Relaxed structures: Pt3CoGeSi3

In Pt3CoGeSi3 at 16 GPa, every Co atom was replaced by Pd or Ir. Each began in the structure of Pt3CoGeSi3, and the atoms and the lattice relaxed at 16 GPa within its symmetry.

Pt3CoGeSi3 (Pm), at 16 GPa, relaxed in PW91 (SIESTA):
{"group": "Pm", "cell": {"a": 5.386, "b": 3.48, "c": 5.919, "beta": 90.1}, "sites": [["Co", "1a", 0.508, 0, 0.2982], ["Ge", "1a", 0.1835, 0, 0.5736], ["Pt", "1a", 0.0045, 0, 0.1921], ["Pt", "1b", 0.5051, 0.5, 0.6874], ["Pt", "1b", 0.9978, 0.5, 0.8194], ["Si", "1a", 0.6639, 0, 0.9336], ["Si", "1b", 0.3397, 0.5, 0.0972], ["Si", "1b", 0.7976, 0.5, 0.3984]]}

Pt3PdGeSi3 (Pm), at 16 GPa, relaxed in PW91 (SIESTA):
{"group": "Pm", "cell": {"a": 5.578, "b": 3.513, "c": 5.97, "beta": 90.04}, "sites": [["Ge", "1a", 0.1779, 0, 0.4178], ["Pd", "1a", 0.5085, 0, 0.6969], ["Pt", "1a", 0.0009, 0, 0.8103], ["Pt", "1b", 0.504, 0.5, 0.3109], ["Pt", "1b", 0.9892, 0.5, 0.1808], ["Si", "1a", 0.6743, 0, 0.08], ["Si", "1b", 0.3211, 0.5, 0.9211], ["Si", "1b", 0.8242, 0.5, 0.5822]]}

Pt3IrGeSi3 (Pm), at 16 GPa, relaxed in PBEsol (VASP):
{"group": "Pm", "cell": {"a": 5.411, "b": 3.521, "c": 5.879, "beta": 90.36}, "sites": [["Ge", "1a", 0.1776, 0, 0.5831], ["Ir", "1a", 0.5074, 0, 0.3016], ["Pt", "1a", 0.0042, 0, 0.1897], ["Pt", "1b", 0.5015, 0.5, 0.6922], ["Pt", "1b", 0.9926, 0.5, 0.8178], ["Si", "1a", 0.6713, 0, 0.9211], ["Si", "1b", 0.3316, 0.5, 0.0843], ["Si", "1b", 0.8138, 0.5, 0.4101]]}

Pt3IrGeSi3 (Pm), at 16 GPa, relaxed in PW91 (SIESTA):
{"group": "Pm", "cell": {"a": 5.502, "b": 3.536, "c": 5.973, "beta": 90.37}, "sites": [["Ge", "1a", 0.1776, 0, 0.5822], ["Ir", "1a", 0.5059, 0, 0.2999], ["Pt", "1a", 0.0022, 0, 0.1899], ["Pt", "1b", 0.5044, 0.5, 0.6927], ["Pt", "1b", 0.9938, 0.5, 0.819], ["Si", "1a", 0.6714, 0, 0.9224], ["Si", "1b", 0.3316, 0.5, 0.0833], ["Si", "1b", 0.813, 0.5, 0.4106]]}
